EuRh2Si (P63/mmc)

The starting structure is that of YRh2Si (P63/mmc), with Y replaced by Eu.

VASP relaxed the atoms and the lattice in PBE+U, with PBE PAW potentials (Si, Rh_pv, Eu), a 520 eV cutoff, Gaussian smearing of 0.1 eV, U = 6 eV on Eu f and 6×6×2 k-points along the computed cell's own vectors. The spins are collinear and spin–orbit coupling is left out, so no moment has an orbital part. An atom's moment is the part within a sphere round it, so the atoms' moments needn't add up to the cell's. In a test, a search of spin orders like the one below ended with antiparallel spins for three in four known antiferromagnets, and with parallel ones for seven in eight ferromagnets.

Computing times, on virtual CPUs of a shared server
Method | k-points | Work | Runs | Total CPU time
PBE+U (VASP) | 6×6×2 | 1 cell of 24 atoms, relaxed | 4 | 29 h
A total includes any relaxation, mostly from another method's geometry, and further runs for band edges, spin states, other properties or references, whose cells and meshes can differ.

The PBE+U formation energy is against the pure elements, each relaxed by the same method, and has no fitted corrections. In a test on known compounds, such values lay typically 0.05 eV per atom from measured enthalpies, and over 0.18 in one case of ten. It doesn't show whether the crystal is stable against other compounds.

The crystal is hexagonal, P63/mmc (No. 194), with a = 5.707 Å, c = 15.103 Å. These and the sites are of the conventional cell, and the computed one has 24 atoms.

Element | Site | Position | Spin moment in PBE+U (μB)
Si | 2d | 2/3, 1/3, 1/4 | −0.01
Si | 2a | 0, 0, 0 | −0.02
Si | 2b | 0, 0, 1/4 | 0.00
Rh | 12k | 0.3288, 0.1644, 0.1344 | −0.06
Eu | 4f | 1/3, 2/3, 0.0396 | 6.71
Eu | 2c | 1/3, 2/3, 1/4 | 6.71

Net spin moment of the 24-atom cell: PBE+U gives 41.91 μB
Formation energy: PBE+U gives −0.762 eV/atom
Volume: PBE+U gives 17.75 Å³ per atom

In PBE+U the state given has parallel spins, and no gap or one of under 0.1 eV. Its spins started with sizes of 7 μB on Eu. The crystal was first relaxed from a start with parallel spins, and two other patterns of signs were then tried at that geometry. The first state is the one given. The nearest other had antiparallel spins that don't cancel, with a net moment of 28.05 μB for this cell, and lay 6 meV per atom of Eu above it. So small a difference leaves the true order open. The relaxation kept the symmetry of the atoms and their starting spins. Any distortions of under 0.02 Å were then averaged out.